Relaxed structures: Pt5Au

In Pt5Au, every Au atom was replaced by Cu, Ag or Cd. Each began in the structure of Pt5Au, and the atoms and the lattice relaxed within its symmetry.

Pt5Au (Cmmm), relaxed in TM (VASP):
{"group": "Cmmm", "cell": {"a": 3.972, "b": 11.811, "c": 3.932}, "sites": [["Au", "2c", 0, 0.5, 0.5], ["Pt", "2a", 0, 0, 0], ["Pt", "4i", 0, 0.3309, 0], ["Pt", "4j", 0, 0.1665, 0.5]]}

Pt5Au (Cmmm), relaxed in LAK (VASP):
{"group": "Cmmm", "cell": {"a": 4.09, "b": 12.159, "c": 3.989}, "sites": [["Au", "2c", 0, 0.5, 0.5], ["Pt", "2a", 0, 0, 0], ["Pt", "4i", 0, 0.3292, 0], ["Pt", "4j", 0, 0.1653, 0.5]]}

Pt5Au (Cmmm), relaxed in WC (SIESTA):
{"group": "Cmmm", "cell": {"a": 3.983, "b": 11.856, "c": 3.943}, "sites": [["Au", "2c", 0, 0.5, 0.5], ["Pt", "2a", 0, 0, 0], ["Pt", "4i", 0, 0.3304, 0], ["Pt", "4j", 0, 0.1673, 0.5]]}

Pt5Cu (Cmmm), relaxed in PBEsol (GPAW):
{"group": "Cmmm", "cell": {"a": 3.87, "b": 11.612, "c": 3.871}, "sites": [["Cu", "2c", 0, 0.5, 0.5], ["Pt", "2a", 0, 0, 0], ["Pt", "4i", 0, 0.3345, 0], ["Pt", "4j", 0, 0.1613, 0.5]]}

Pt5Cu (Cmmm), relaxed in WC (SIESTA):
{"group": "Cmmm", "cell": {"a": 3.876, "b": 11.635, "c": 3.88}, "sites": [["Cu", "2c", 0, 0.5, 0.5], ["Pt", "2a", 0, 0, 0], ["Pt", "4i", 0, 0.3346, 0], ["Pt", "4j", 0, 0.1613, 0.5]]}

Pt5Ag (Cmmm), relaxed in PBEsol (GPAW):
{"group": "Cmmm", "cell": {"a": 3.954, "b": 11.827, "c": 3.906}, "sites": [["Ag", "2c", 0, 0.5, 0.5], ["Pt", "2a", 0, 0, 0], ["Pt", "4i", 0, 0.3308, 0], ["Pt", "4j", 0, 0.1653, 0.5]]}

Pt5Ag (Cmmm), relaxed in WC (SIESTA):
{"group": "Cmmm", "cell": {"a": 3.964, "b": 11.865, "c": 3.918}, "sites": [["Ag", "2c", 0, 0.5, 0.5], ["Pt", "2a", 0, 0, 0], ["Pt", "4i", 0, 0.3306, 0], ["Pt", "4j", 0, 0.1658, 0.5]]}

Pt5Cd (Cmmm), relaxed in TM (VASP):
{"group": "Cmmm", "cell": {"a": 3.985, "b": 11.946, "c": 3.921}, "sites": [["Cd", "2c", 0, 0.5, 0.5], ["Pt", "2a", 0, 0, 0], ["Pt", "4i", 0, 0.3294, 0], ["Pt", "4j", 0, 0.1659, 0.5]]}

Pt5Cd (Cmmm), relaxed in LAK (VASP):
{"group": "Cmmm", "cell": {"a": 4.1, "b": 12.299, "c": 3.977}, "sites": [["Cd", "2c", 0, 0.5, 0.5], ["Pt", "2a", 0, 0, 0], ["Pt", "4i", 0, 0.3277, 0], ["Pt", "4j", 0, 0.1639, 0.5]]}

Pt5Cd (Cmmm), relaxed in WC (SIESTA):
{"group": "Cmmm", "cell": {"a": 3.991, "b": 11.977, "c": 3.93}, "sites": [["Cd", "2c", 0, 0.5, 0.5], ["Pt", "2a", 0, 0, 0], ["Pt", "4i", 0, 0.3291, 0], ["Pt", "4j", 0, 0.1662, 0.5]]}

Pt5Cu (Cmmm), held on the lattice of Pt5Au, relaxed in r2SCAN (VASP):
{"group": "Cmmm", "cell": {"a": 3.999, "b": 11.899, "c": 3.95}, "sites": [["Cu", "2c", 0, 0.5, 0.5], ["Pt", "2a", 0, 0, 0], ["Pt", "4i", 0, 0.334, 0], ["Pt", "4j", 0, 0.1603, 0.5]]}

Pt5Cu (Cmmm), held on the lattice of Pt5Au, relaxed in PBEsol (GPAW):
{"group": "Cmmm", "cell": {"a": 3.974, "b": 11.813, "c": 3.937}, "sites": [["Cu", "2c", 0, 0.5, 0.5], ["Pt", "2a", 0, 0, 0], ["Pt", "4i", 0, 0.3341, 0], ["Pt", "4j", 0, 0.1613, 0.5]]}

Pt5Cu (Cmmm), held on the lattice of Pt5Au, relaxed in WC (SIESTA):
{"group": "Cmmm", "cell": {"a": 3.981, "b": 11.852, "c": 3.945}, "sites": [["Cu", "2c", 0, 0.5, 0.5], ["Pt", "2a", 0, 0, 0], ["Pt", "4i", 0, 0.3341, 0], ["Pt", "4j", 0, 0.1614, 0.5]]}
